Relaxed structures: Na2Li2HfO4

One point defect at a time was put into Na2Li2HfO4: Li vacancy; O vacancy (4-fold site); Na vacancy. The perfect cell has 27 atoms. Its lattice was held, and the atoms relaxed.

Na2Li2HfO4 (C2/m), relaxed in PBEsol (Quantum ESPRESSO):
{"group": "C2/m", "cell": {"a": 10.981, "b": 3.197, "c": 7.753, "beta": 127.85}, "sites": [["Hf", "2a", 0, 0, 0], ["Li", "4i", 0.157, 0.5, 0.3835], ["Na", "4i", 0.1742, 0, 0.7809], ["O", "4i", 0.0615, 0.5, 0.8861], ["O", "4i", 0.2142, 0, 0.3028]]}

A neutral Li vacancy in Na2Li2HfO4 (C2/m), 27-atom cell, spin-polarized, relaxed in r2SCAN (VASP):
26
Lattice="5.4519 -4.7836 -0.0122 5.4519 4.7836 -0.0122 -4.7344 0 6.1164" pbc="T T T"
O 4.246 -3.21 0.691
O 4.233 0 0.668
O 4.246 3.21 0.691
Na 2.548 -1.608 1.32
Na 7.992 0 1.346
Na 2.548 1.608 1.32
O 0.977 0 1.74
O 6.36 -1.611 1.837
O 6.36 1.611 1.837
Li 5.337 0 2.313
Li -0.004 -1.48 2.416
Li -0.004 1.48 2.416
Li 0.82 -3.186 3.744
Li 0.82 3.186 3.744
O 5.23 0 4.204
O -0.285 -1.7 4.291
O -0.285 1.7 4.291
Na -1.777 0 4.743
Na 3.578 -1.539 4.752
Na 3.578 1.539 4.752
O 1.92 -3.174 5.373
O 1.92 3.174 5.373
O 1.938 0 5.51
Hf 0.719 -1.59 6.101
Hf -4.729 0 6.111
Hf 0.719 1.59 6.101

A neutral Li vacancy in Na2Li2HfO4 (C2/m), 27-atom cell, spin-polarized, relaxed in PBEsol (Quantum ESPRESSO):
26
Lattice="5.4907 -4.7962 -0.001 5.4907 4.7962 -0.001 -4.7555 0 6.1231" pbc="T T T"
O 4.288 -3.219 0.707
O 4.268 0 0.679
O 4.288 3.219 0.707
Na 2.562 -1.609 1.325
Na 2.562 1.609 1.325
Na 8.046 0 1.384
O 0.978 0 1.742
O 6.396 -1.615 1.859
O 6.396 1.615 1.859
Li 5.371 0 2.317
Li 0 -1.481 2.434
Li 0 1.481 2.434
Li 0.826 -3.202 3.762
Li 0.826 3.202 3.762
O 5.292 0 4.228
O -0.263 -1.702 4.307
O -0.263 1.702 4.307
Na 3.622 -1.549 4.766
Na -1.766 0 4.753
Na 3.622 1.549 4.766
O 1.94 -3.184 5.387
O 1.94 3.184 5.387
O 1.97 0 5.541
Hf 0.73 -1.594 6.099
Hf 6.227 0 6.106
Hf 0.73 1.594 6.099

A neutral O vacancy (4-fold site) in Na2Li2HfO4 (C2/m), 27-atom cell, relaxed in r2SCAN (VASP):
26
Lattice="5.4519 -4.7836 -0.0122 5.4519 4.7836 -0.0122 -4.7344 0 6.1164" pbc="T T T"
Hf 5.463 -1.591 -0.007
Hf 5.463 1.591 -0.007
O 4.252 0 0.634
O 4.26 -3.225 0.687
O 4.26 3.225 0.687
Na 2.544 -1.614 1.35
Na 2.544 1.614 1.35
Na 7.974 0 1.362
O 6.331 -1.588 1.843
O 6.331 1.588 1.843
Li 5.287 0 2.313
Li 5.266 -3.115 2.369
Li 5.266 3.115 2.369
Li 0.873 -3.153 3.735
Li 0.873 3.153 3.735
Li 0.891 0 3.82
O 5.277 0 4.22
O -0.179 -1.601 4.263
O -0.179 1.601 4.263
Na 3.615 -1.582 4.7
Na 3.615 1.582 4.7
Na -1.783 0 4.799
O 1.938 -3.209 5.422
O 1.938 3.209 5.422
O 1.954 0 5.469
Hf 6.126 0 5.989

A neutral O vacancy (4-fold site) in Na2Li2HfO4 (C2/m), 27-atom cell, relaxed in PBEsol (Quantum ESPRESSO):
26
Lattice="5.4907 -4.7962 -0.001 5.4907 4.7962 -0.001 -4.7555 0 6.1231" pbc="T T T"
Hf 5.501 -1.595 0.006
Hf 5.501 1.595 0.006
O 4.289 0 0.642
O 4.301 -3.235 0.703
O 4.301 3.235 0.703
Na 2.554 -1.593 1.379
Na 8.03 0 1.38
Na 2.554 1.593 1.379
O 6.369 -1.593 1.863
O 6.369 1.593 1.863
Li 5.332 0 2.333
Li 5.306 -3.112 2.389
Li 5.306 3.112 2.389
Li 0.894 -3.16 3.75
Li 0.913 0 3.841
Li 0.894 3.16 3.75
O 5.33 0 4.24
O -0.158 -1.604 4.27
O -0.158 1.604 4.27
Na 3.651 -1.595 4.706
Na 3.651 1.595 4.706
Na -1.784 0 4.78
O 1.954 -3.221 5.44
O 1.954 3.221 5.44
O 1.973 0 5.487
Hf 6.175 0 6.007

A neutral Na vacancy in Na2Li2HfO4 (C2/m), 27-atom cell, spin-polarized, relaxed in r2SCAN (VASP):
26
Lattice="5.4519 -4.7836 -0.0122 5.4519 4.7836 -0.0122 -4.7344 0 6.1164" pbc="T T T"
Hf 5.427 1.615 0.04
Hf 5.427 4.763 0.04
O 4.217 -3.193 0.684
O 4.217 0.004 0.684
O 4.25 3.189 0.764
Na 7.964 -0.04 1.215
Na 2.512 1.634 1.227
Na 2.558 -1.595 1.396
O 6.356 -1.595 1.815
O 0.916 0.014 1.864
O 6.368 1.581 1.852
Li 5.329 -3.17 2.324
Li 5.329 -0.019 2.324
Li 5.336 3.189 2.364
Li 0.906 -3.154 3.743
Li 0.906 -0.035 3.743
Li 0.839 3.189 3.767
O -0.192 -1.595 4.247
O 5.314 0.004 4.218
O -0.138 1.591 4.23
Na -1.825 0.061 4.768
Na 3.627 1.534 4.756
O 1.859 -3.242 5.418
O 1.859 0.053 5.418
O 1.916 3.189 5.448
Hf 0.727 -1.595 6.075

A neutral Na vacancy in Na2Li2HfO4 (C2/m), 27-atom cell, spin-polarized, relaxed in PBEsol (Quantum ESPRESSO):
26
Lattice="5.4907 -4.7962 -0.001 5.4907 4.7962 -0.001 -4.7555 0 6.1231" pbc="T T T"
Hf 10.945 -0.014 0.013
Hf 5.454 1.612 0.014
O 4.256 -3.2 0.696
O 4.256 0.002 0.696
O 4.292 3.197 0.769
Na 8.023 -0.042 1.253
Na 2.532 1.64 1.254
Na 2.573 -1.599 1.399
O 6.388 -1.599 1.852
O 0.92 0.008 1.862
O 6.411 1.591 1.861
Li 5.365 -3.195 2.347
Li 5.365 -0.003 2.347
Li 5.386 3.197 2.365
Li 0.916 -3.174 3.77
Li 0.916 -0.023 3.77
Li 0.791 3.197 3.783
O 5.383 0.037 4.242
O -0.108 1.561 4.243
O -0.167 -1.599 4.258
Na -1.82 0.07 4.769
Na 3.671 1.529 4.768
O 1.928 3.197 5.444
O 1.898 -3.234 5.458
O 1.898 0.036 5.458
Hf 0.758 -1.599 6.1
